Crystal record: LaAgInGa2 (Imm2)

LaAgInGa2 was modelled from LaAuInGa2 (Imm2) by replacing Au by Ag.

How was it computed?
The geometry is from r2SCAN (our DFT code, 500 eV cutoff) under symmetry constraints. Values from PBEsol (our DFT code) follow a separate relaxation.

Computing times, on virtual CPUs of a shared AMD EPYC server
Method | k-points | One run
r2SCAN (our DFT code) | 9×9×9 | 87 s on 1 CPU
PBEsol (our DFT code) | 9×9×9 | 55 s on 1 CPU
r2SCAN+SOC (our DFT code) | 9×9×9 | 94 s on 2 CPUs
MS0 (VASP) | 9×9×9 | not given
HSE06 (our DFT code) | 7×7×7 | 73 s on 4 CPUs
One run is the wall time to compute the 5-atom cell from scratch, at fixed geometry with those k-points, plus any analysis of its bands, orbitals and charges, which differs between methods.

The plasma energy is the unscreened one, from the bands' slopes on the Fermi surface, which was sampled on a fine grid of its own, and not on the k-mesh. It is not the plasmon's energy, which is shifted by transitions between bands. Among metals that have been measured, Drude fits to optical data mostly come within 10% of such values for simple and noble metals. They are up to about 40% lower for transition metals and their compounds, and lower still for strongly correlated ones. The mean over directions is a root mean square. The resistivity is only the part that phonons cause in a perfect, ordered crystal, by the Boltzmann equation with harmonic phonons and no thermal expansion. In tests, half of 74 compounds measured 1.1 to 2 times r2SCAN's value, or 1.2 to 2.1 times PBEsol's, in part from their defects. A quarter measured more, carbides often several times as much, and a few about a third less than was computed. The mean over directions is the inverse of the mean conductivity, and is near a polycrystal's value.

What does the calculation predict?
Property | r2SCAN | PBEsol
Formation energy (eV/atom) | −0.512 | −0.479
Volume per atom (Å³) | 22.23 | 21.61
Resistivity from phonons at 300 K (mean over directions), in μΩ cm | 25.6 | 25.5
Drude plasma energy (mean over directions), in eV | 3.65 | 3.61

It has no band gap in r2SCAN. It has none in HSE06 either. Local-orbital BLYP in the program SIESTA disagrees on the volume per atom, giving 24.69 Å³.

What is known of its stability?
At 0 K, r2SCAN finds no imaginary vibration in a supercell of 135 atoms.

Where are the atoms?
The crystal is orthorhombic, Imm2 (No. 44), with a = 4.366 Å, b = 4.428 Å, c = 11.502 Å. Its sites are Ga 2a (0, 0, 0.4080), 2b (0, 1/2, 0.2639); In 2b (1/2, 0, 0.2613); La 2a (0, 0, 0.9988); Ag 2a (0, 0, 0.6266).